Tetragonal NbCu4 from first principles

NbCu4 was modelled from TiCu4 (I4/m) by replacing Ti by Nb.

The geometry is from r2SCAN (our DFT code, 500 eV cutoff) under symmetry constraints. Values from the hybrid HSE06 (our DFT code), the machine-learned potential PET-OMat-S and AM05 (VASP) follow a separate relaxation.

Computing times, on virtual CPUs of a shared Intel Xeon server
Method | k-points | One run
r2SCAN (our DFT code) | 11×11×11 | 2.2 min on 1 CPU
r2SCAN (VASP) | 11×11×11 | not given
AM05 (VASP) | 11×11×11 | not given
r2SCAN+rVV10 (our DFT code) | 11×11×11 | 95 s on 1 CPU
TM (VASP) | 11×11×11 | not given
HSE06 (our DFT code) | 9×9×9 | 1.8 min on 6 CPUs
PET-OMat-S | n/a | under 1 s on 1 CPU
PBEsol+DMFT (w2dynamics) | 12×12×12 | not given
One run is the wall time to compute the 5-atom cell from scratch, at fixed geometry with those k-points, plus any analysis of its bands, orbitals and charges, which differs between methods. DMFT's k-points and times are for primitive cells, which can have fewer atoms, and one run covers its bands and all the iterations of its loop.

HSE06 tends to make a metal's bands too wide and its moments too large, so a GGA is often nearer to measurement. The density of states is a broadened average over interpolated bands, and can be 20% or more from the value at the Fermi level itself.

data_NbCu4
_symmetry_space_group_name_H-M 'I4/m'
_symmetry_Int_Tables_number 87
_cell_length_a 5.682
_cell_length_b 5.682
_cell_length_c 3.974
_cell_angle_alpha 90
_cell_angle_beta 90
_cell_angle_gamma 90
loop_
_atom_site_label
_atom_site_fract_x
_atom_site_fract_y
_atom_site_fract_z
Nb1 0 0 0
Cu1 0.1975 0.4162 0

Method | Formation energy (eV/atom) | Volume per atom (Å³) | Density of states at E_F (states/eV per atom) | Highest phonon at Γ (cm⁻¹)
r2SCAN | 0.119 | 12.83 | 0.61 | 247
HSE06 | 0.180 | 13.09 | 0.51 | 238
PET-OMat-S | 0.128 | 13.21 | n/a | 237
AM05 | 0.130 | 12.70 | 0.67 | n/a

It has no band gap in r2SCAN, and the states at the Fermi level are mainly Nb d and Cu d. It has none in HSE06 either. Dynamical mean-field theory (PBEsol+DMFT in w2dynamics; U = 3 eV and J = 0.48 eV on Nb d) describes the paramagnet at 600 K. Such results depend on U and J. The paramagnet is a Fermi liquid. It has a mass enhancement of 1.1 and no large unscreened d moment.

At 0 K, r2SCAN finds no imaginary vibration at the zone centre, though PBEsol in our DFT code finds almost no stiffness against one strain. In r2SCAN it is unstable against its elements.